Relaxed structures: Na3As

In Na3As, every As atom was replaced by P, Sb or Bi. Each began in the structure of Na3As, and the atoms and the lattice relaxed within its symmetry.

Na3Sb (Fm-3m), held on the lattice of Na3As, relaxed in PBEsol (GPAW):
{"group": "Fm-3m", "cell": {"a": 7.092}, "sites": [["Na", "4b", 0, 0, 0.5], ["Na", "8c", 0.25, 0.25, 0.25], ["Sb", "4a", 0, 0, 0]]}
